Li12CrMoN8 (P-4m2)

This crystal was derived from Li12WMoN8 (P-4m2; itself made from Li6WN4 by substitution) by replacing W by Cr.

PBEsol: plane-wave DFT (VASP), gave the structure
PET-OMat-S: machine-learned potential, relaxed for itself
r2SCAN: meta-GGA DFT (VASP), at the PBEsol geometry

Computing times, on virtual CPUs of a shared server
Method | k-points | One run
PBEsol (VASP) | 3×3×4 | 2.6 min on 1 CPU
r2SCAN (VASP) | 3×3×4 | 1.9 min on 2 CPUs
PET-OMat-S | n/a | under 1 s on 1 CPU
One run is the wall time to compute the 22-atom cell from scratch, at fixed geometry with those k-points, plus any analysis of its bands, orbitals and charges, which differs between methods.

The properties listed below are for a state with no moment on Cr.

Property | Method and value
Band gap (eV) | PBEsol gives 1.91, r2SCAN gives 2.13
Formation energy (eV/atom) | PBEsol gives −0.799, PET-OMat-S gives −0.782
Volume per atom (Å³) | PBEsol gives 9.36, PET-OMat-S gives 9.57
Bulk modulus (GPa) | PET-OMat-S gives 83
Harmonic-mean hole mass (m_e) | PBEsol gives 1.35

In PBEsol the gap is direct; the valence edge is mainly N p; the conduction edge is mainly Cr d.

At 0 K, PET-OMat-S finds no imaginary vibration in a supercell of 44 atoms.

{"space_group": "P-4m2 (No. 115)", "abc_angstrom": [6.517, 6.517, 4.849], "angles": [90, 90, 90], "sites": [["Li", "4i", 0.2914, 0.2914, 0.5], ["Li", "4h", 0.2208, 0.2208, 0], ["Li", "2g", 0.5, 0, 0.0877], ["Li", "2g", 0, 0.5, 0.4106], ["N", "4k", 0.2706, 0.5, 0.1896], ["N", "4j", 0.2457, 0, 0.3028], ["Mo", "1d", 0, 0, 0.5], ["Cr", "1b", 0.5, 0.5, 0]]}

Cr has 4 N at 1.76 Å.